Relaxed structures: PbFCl

Films of PbFCl with (100) faces were cut to different thicknesses. Each has the bulk's composition, and bare surfaces. The in-plane lattice was held at the bulk's, and all atoms relaxed.

The (100) surface of PbFCl (P4/nmm), 4.1 Å film, relaxed in PBEsol (VASP):
6
Lattice="4.0654 0 0 0 7.1847 0 0 0 15.0341" pbc="T T F"
Cl 2.033 4.617 6.248
F 0 0.239 6.545
Pb 2.033 1.596 7.09
Pb 0 5.589 7.944
F 2.033 6.946 8.489
Cl 0 2.568 8.786

The (100) surface of PbFCl (P4/nmm), 6.1 Å film, relaxed in PBEsol (VASP):
9
Lattice="4.0654 0 0 0 7.1847 0 0 0 17.0682" pbc="T T F"
F 0 0.258 6.364
Pb 2.033 1.426 6.599
Cl 2.033 4.541 6.645
F 2.033 0.138 8.534
Cl 0 2.491 8.534
Pb 0 5.43 8.534
Cl 2.033 4.541 10.423
Pb 2.033 1.426 10.469
F 0 0.258 10.704

The (100) surface of PbFCl (P4/nmm), 8.1 Å film, relaxed in PBEsol (VASP):
12
Lattice="4.0654 0 0 0 7.1847 0 0 0 19.1023" pbc="T T F"
Cl 2.033 4.713 6.434
F 0 0.304 6.495
Pb 2.033 1.647 6.808
Pb 0 5.741 8.157
F 2.033 0.089 8.485
Cl 0 2.592 8.605
Cl 2.033 4.592 10.497
F 0 7.096 10.617
Pb 2.033 1.443 10.945
Pb 0 5.538 12.294
F 2.033 6.881 12.608
Cl 0 2.472 12.669

The (100) surface of PbFCl (P4/nmm), 10.2 Å film, relaxed in PBEsol (VASP):
15
Lattice="4.0654 0 0 0 7.1847 0 0 0 21.1364" pbc="T T F"
F 0 0.207 6.483
Cl 2.033 4.597 6.559
Pb 2.033 1.476 6.671
Pb 0 5.561 8.361
F 2.033 0.057 8.472
Cl 0 2.527 8.523
F 0 0.018 10.568
Pb 2.033 1.353 10.568
Cl 2.033 4.656 10.568
Cl 0 2.527 12.613
F 2.033 0.057 12.665
Pb 0 5.561 12.775
Pb 2.033 1.476 14.466
Cl 2.033 4.597 14.577
F 0 0.207 14.653
